LaScB2O6 (R-3)

LaScB2O6 was derived from YScB2O6 (R-3) by replacing Y by La.

PBE: plane-wave DFT (VASP), gave the structure
HSEsol: hybrid DFT (VASP), at the PBE geometry
MACE-MPA-0: machine-learned potential, relaxed for itself

Computing times, on virtual CPUs of a shared server
Method | k-points | One run
PBE (VASP) | 6×6×6 | not given
r2SCAN (Quantum ESPRESSO) | 6×6×6 | 7.2 min on 8 CPUs
HSEsol (VASP) | 3×3×3 | not given
MACE-MPA-0 | n/a | under 1 s on 1 CPU
One run is the wall time to compute the 10-atom cell from scratch, at fixed geometry with those k-points, plus any analysis of its bands, orbitals and charges, which differs between methods.

The HSEsol k-mesh misses a band edge, which was reached by a step of 0.17 eV along the PBE bands.

The crystal is trigonal (R-3). Its primitive cell in fractional coordinates:
a, b, c = 6.269, 6.269, 6.269 Å; α, β, γ = 47.05°, 47.05°, 47.05°
B 0.2586 0.2586 0.2586
B 0.7414 0.7414 0.7414
O 0.2168 0.5513 0.0014
O 0.0014 0.2168 0.5513
O 0.5513 0.0014 0.2168
O 0.9986 0.7832 0.4487
O 0.4487 0.9986 0.7832
O 0.7832 0.4487 0.9986
Sc 0 0 0
La 0.5 0.5 0.5

La has 6 O at 2.48 Å; Sc has 6 O at 2.13 Å; B has 3 O at 1.39 Å.

Band gap (eV): PBE gives 4.56, HSEsol gives 6.69
Formation energy (eV/atom): PBE gives −3.072, MACE-MPA-0 gives −3.230
Volume per atom (Å³): PBE gives 12.07, MACE-MPA-0 gives 12.05
Mean static permittivity: PBE gives 17.6
Bulk modulus (GPa): PBE gives 133, MACE-MPA-0 gives 128

In PBE the gap is indirect; the valence edge is mainly O p; the conduction edge is mainly La f and Sc d. PBE in the program GPAW has no result, as it didn't converge within the allowed steps.

At 0 K, PBE finds no imaginary vibration at the zone centre, though MACE-MPA-0 finds it unstable, with imaginary vibration in a supercell of 80 atoms (down to 40i cm⁻¹).